Relaxed structures: TiSeTe

A second layer was laid on a sheet of TiSeTe, in different stackings. The atoms and the in-plane lattice relaxed, and the threefold axis kept the layers from sliding.

A sheet of TiSeTe, relaxed in PBE+D3(BJ) (GPAW):
3
Lattice="1.7892 3.0989 0 -3.5783 0 0 0 0 16.2091" pbc="T T F"
Se 0 0 6.454
Ti 0 2.066 7.904
Te -1.789 1.033 9.772

A sheet of TiSeTe, two layers, parallel, Se over Se, relaxed in PBE+D3(BJ) (GPAW):
6
Lattice="1.7873 3.0957 0 -3.5746 0 0 0 0 22.5831" pbc="T T F"
Se 0 0 6.502
Ti 0 2.064 7.959
Te -1.787 1.032 9.813
Se 0 0 12.763
Ti 0 2.064 14.214
Te -1.787 1.032 16.078

A sheet of TiSeTe, two layers, parallel, Se over Te, relaxed in PBE+D3(BJ) (GPAW):
6
Lattice="1.7868 3.0949 0 -3.5737 0 0 0 0 23.2831" pbc="T T F"
Se 0 0 6.523
Ti 0 2.063 7.977
Te -1.787 1.032 9.839
Se -1.787 1.032 13.442
Ti 0 0 14.889
Te 0 2.063 16.758

A sheet of TiSeTe, two layers, parallel, Se over Ti, relaxed in PBE+D3(BJ) (GPAW):
6
Lattice="1.785 3.0918 0 -3.5701 0 0 0 0 22.5831" pbc="T T F"
Se 0 0 6.381
Ti 0 2.061 7.837
Te -1.785 1.031 9.703
Se 0 2.061 12.876
Ti -1.785 1.031 14.332
Te 0 0 16.199

A sheet of TiSeTe, two layers, turned 180°, Se over Te, relaxed in PBE+D3(BJ) (GPAW):
6
Lattice="1.7875 3.096 0 -3.575 0 0 0 0 23.2831" pbc="T T F"
Se 0 0 6.53
Ti 0 2.064 7.984
Te -1.788 1.032 9.844
Se -1.788 1.032 13.438
Ti 0 2.064 14.882
Te 0 0 16.751
